Relaxed structures: CsI

In CsI, every I atom was replaced by Cl or Br. Each began in the structure of CsI, and the atoms and the lattice relaxed within its symmetry.

CsI (Pm-3m), relaxed in PBEsol+D3(BJ) (GPAW):
{"group": "Pm-3m", "cell": {"a": 4.4}, "sites": [["Cs", "1a", 0, 0, 0], ["I", "1b", 0.5, 0.5, 0.5]]}

CsI (Pm-3m), relaxed in MS2 (VASP):
{"group": "Pm-3m", "cell": {"a": 4.613}, "sites": [["Cs", "1a", 0, 0, 0], ["I", "1b", 0.5, 0.5, 0.5]]}

CsI (Pm-3m), relaxed in optB88-vdW (CP2K):
{"group": "Pm-3m", "cell": {"a": 4.587}, "sites": [["Cs", "1a", 0, 0, 0], ["I", "1b", 0.5, 0.5, 0.5]]}

CsCl (Pm-3m), relaxed in PBE (Quantum ESPRESSO):
{"group": "Pm-3m", "cell": {"a": 4.2}, "sites": [["Cl", "1b", 0.5, 0.5, 0.5], ["Cs", "1a", 0, 0, 0]]}

CsCl (Pm-3m), relaxed in PBEsol+D3(BJ) (GPAW):
{"group": "Pm-3m", "cell": {"a": 3.986}, "sites": [["Cl", "1b", 0.5, 0.5, 0.5], ["Cs", "1a", 0, 0, 0]]}

CsCl (Pm-3m), relaxed in MS2 (VASP):
{"group": "Pm-3m", "cell": {"a": 4.145}, "sites": [["Cl", "1b", 0.5, 0.5, 0.5], ["Cs", "1a", 0, 0, 0]]}

CsCl (Pm-3m), relaxed in optB88-vdW (CP2K):
{"group": "Pm-3m", "cell": {"a": 4.139}, "sites": [["Cl", "1b", 0.5, 0.5, 0.5], ["Cs", "1a", 0, 0, 0]]}

CsBr (Pm-3m), relaxed in PBEsol+D3(BJ) (GPAW):
{"group": "Pm-3m", "cell": {"a": 4.155}, "sites": [["Br", "1b", 0.5, 0.5, 0.5], ["Cs", "1a", 0, 0, 0]]}

CsBr (Pm-3m), relaxed in MS2 (VASP):
{"group": "Pm-3m", "cell": {"a": 4.329}, "sites": [["Br", "1b", 0.5, 0.5, 0.5], ["Cs", "1a", 0, 0, 0]]}

CsBr (Pm-3m), relaxed in optB88-vdW (CP2K):
{"group": "Pm-3m", "cell": {"a": 4.321}, "sites": [["Br", "1b", 0.5, 0.5, 0.5], ["Cs", "1a", 0, 0, 0]]}

CsBr (Pm-3m), held on the lattice of CsI, relaxed in PBE (Quantum ESPRESSO):
{"group": "Pm-3m", "cell": {"a": 4.664}, "sites": [["Br", "1b", 0.5, 0.5, 0.5], ["Cs", "1a", 0, 0, 0]]}

CsBr (Pm-3m), held on the lattice of CsI, relaxed in PBEsol+D3(BJ) (GPAW):
{"group": "Pm-3m", "cell": {"a": 4.4}, "sites": [["Br", "1b", 0.5, 0.5, 0.5], ["Cs", "1a", 0, 0, 0]]}

CsBr (Pm-3m), held on the lattice of CsI, relaxed in MS2 (VASP):
{"group": "Pm-3m", "cell": {"a": 4.613}, "sites": [["Br", "1b", 0.5, 0.5, 0.5], ["Cs", "1a", 0, 0, 0]]}

CsBr (Pm-3m), held on the lattice of CsI, relaxed in optB88-vdW (CP2K):
{"group": "Pm-3m", "cell": {"a": 4.587}, "sites": [["Br", "1b", 0.5, 0.5, 0.5], ["Cs", "1a", 0, 0, 0]]}
